Relaxed structures: Zr4NiGa

In Zr4NiGa, one Ni atom in 4 was replaced by Mn or Zn. All runs used one cell of 24 atoms, in which the atoms and the lattice relaxed.

Zr4NiGa (I422), relaxed in PBEsol (our DFT code):
{"group": "I422", "cell": {"a": 6.672, "c": 5.028}, "sites": [["Ga", "2b", 0, 0, 0.5], ["Ni", "2a", 0, 0, 0], ["Zr", "8j", 0.1576, 0.3424, 0.25]]}

Mn substituting for Ni in Zr4NiGa (I422), 1 in 4, spin-polarized, relaxed in PBEsol (our DFT code):
{"group": "I422", "cell": {"a": 9.403, "c": 10.163}, "sites": [["Ga", "4c", 0, 0.5, 0], ["Ga", "4e", 0, 0, 0.2529], ["Mn", "2a", 0, 0, 0], ["Ni", "2b", 0, 0, 0.5], ["Ni", "4d", 0, 0.5, 0.25], ["Zr", "16k", 0.0915, 0.249, 0.8747], ["Zr", "16k", 0.0917, 0.2502, 0.3759]]}

Mn substituting for Ni in Zr4NiGa (I422), 1 in 4, spin-polarized, relaxed in r2SCAN (VASP) (doubtful):
{"group": "I422", "cell": {"a": 9.568, "c": 10.243}, "sites": [["Ga", "4c", 0, 0.5, 0], ["Ga", "4e", 0, 0, 0.2537], ["Mn", "2a", 0, 0, 0], ["Ni", "2b", 0, 0, 0.5], ["Ni", "4d", 0, 0.5, 0.25], ["Zr", "16k", 0.092, 0.2496, 0.3761], ["Zr", "16k", 0.0938, 0.2537, 0.8735]]}

Zn substituting for Ni in Zr4NiGa (I422), 1 in 4, relaxed in PBEsol (our DFT code):
{"group": "I422", "cell": {"a": 9.495, "c": 10.041}, "sites": [["Ga", "4c", 0, 0.5, 0], ["Ga", "4e", 0, 0, 0.2533], ["Ni", "2b", 0, 0, 0.5], ["Ni", "4d", 0, 0.5, 0.25], ["Zn", "2a", 0, 0, 0], ["Zr", "16k", 0.0929, 0.2498, 0.3754], ["Zr", "16k", 0.0941, 0.2534, 0.8739]]}

Zn substituting for Ni in Zr4NiGa (I422), 1 in 4, relaxed in r2SCAN (VASP):
{"group": "I422", "cell": {"a": 9.572, "c": 10.229}, "sites": [["Ga", "4c", 0, 0.5, 0], ["Ga", "4e", 0, 0, 0.2541], ["Ni", "2b", 0, 0, 0.5], ["Ni", "4d", 0, 0.5, 0.25], ["Zn", "2a", 0, 0, 0], ["Zr", "16k", 0.0931, 0.2498, 0.3756], ["Zr", "16k", 0.0939, 0.2533, 0.8738]]}
